Relaxed structures: RhPtSi

One point defect at a time was put into RhPtSi: Si vacancy; Pt-on-Rh antisite. The perfect cell has 48 atoms. Its lattice was held, and the atoms relaxed.

A neutral Si vacancy in RhPtSi (F-43m), 48-atom cell, relaxed in r2SCAN (our DFT code):
{"group": "I-43m", "cell": {"a": 11.239}, "sites": [["Pt", "8c", 0.1215, 0.1215, 0.1215], ["Pt", "24g", 0.1242, 0.3742, 0.3742], ["Rh", "8c", 0.1244, 0.1244, 0.8756], ["Rh", "24g", 0.1247, 0.1247, 0.3746], ["Si", "6b", 0, 0, 0.5], ["Si", "24g", 0.0003, 0.2477, 0.7523]]}

A neutral Si vacancy in RhPtSi (F-43m), 48-atom cell, relaxed in PBEsol (VASP):
{"group": "I-43m", "cell": {"a": 11.204}, "sites": [["Pt", "8c", 0.1202, 0.1202, 0.1202], ["Pt", "24g", 0.1242, 0.3742, 0.3742], ["Rh", "8c", 0.1244, 0.1244, 0.8756], ["Rh", "24g", 0.1249, 0.1249, 0.3745], ["Si", "6b", 0, 0, 0.5], ["Si", "24g", 0.0001, 0.2476, 0.2476]]}

A neutral Si vacancy in RhPtSi (F-43m), 48-atom cell, relaxed in LDA (our DFT code):
{"group": "I-43m", "cell": {"a": 11.128}, "sites": [["Pt", "8c", 0.12, 0.12, 0.12], ["Pt", "24g", 0.1242, 0.3742, 0.3742], ["Rh", "8c", 0.1244, 0.1244, 0.8756], ["Rh", "24g", 0.1249, 0.1249, 0.3745], ["Si", "6b", 0, 0, 0.5], ["Si", "24g", 0.0002, 0.2475, 0.2475]]}

A neutral Pt-on-Rh antisite in RhPtSi (F-43m), 48-atom cell, relaxed in r2SCAN (our DFT code):
{"group": "I-43m", "cell": {"a": 11.239}, "sites": [["Pt", "2a", 0, 0, 0], ["Pt", "8c", 0.2484, 0.2484, 0.7516], ["Pt", "12d", 0, 0.25, 0.5], ["Pt", "12e", 0, 0, 0.2496], ["Rh", "6b", 0, 0, 0.5], ["Rh", "24g", 0.0009, 0.2503, 0.2503], ["Si", "8c", 0.1278, 0.1278, 0.1278], ["Si", "24g", 0.1245, 0.1245, 0.6252]]}

A neutral Pt-on-Rh antisite in RhPtSi (F-43m), 48-atom cell, relaxed in PBEsol (VASP):
{"group": "I-43m", "cell": {"a": 11.204}, "sites": [["Pt", "2a", 0, 0, 0], ["Pt", "8c", 0.2484, 0.2484, 0.7516], ["Pt", "12d", 0, 0.25, 0.5], ["Pt", "12e", 0, 0, 0.2494], ["Rh", "6b", 0, 0, 0.5], ["Rh", "24g", 0.0009, 0.2503, 0.2503], ["Si", "8c", 0.1278, 0.1278, 0.1278], ["Si", "24g", 0.1245, 0.1245, 0.6251]]}

A neutral Pt-on-Rh antisite in RhPtSi (F-43m), 48-atom cell, relaxed in LDA (our DFT code):
{"group": "I-43m", "cell": {"a": 11.128}, "sites": [["Pt", "2a", 0, 0, 0], ["Pt", "8c", 0.2483, 0.2483, 0.7517], ["Pt", "12d", 0, 0.25, 0.5], ["Pt", "12e", 0, 0, 0.2495], ["Rh", "6b", 0, 0, 0.5], ["Rh", "24g", 0.0009, 0.2503, 0.2503], ["Si", "8c", 0.1278, 0.1278, 0.1278], ["Si", "24g", 0.1245, 0.1245, 0.6251]]}
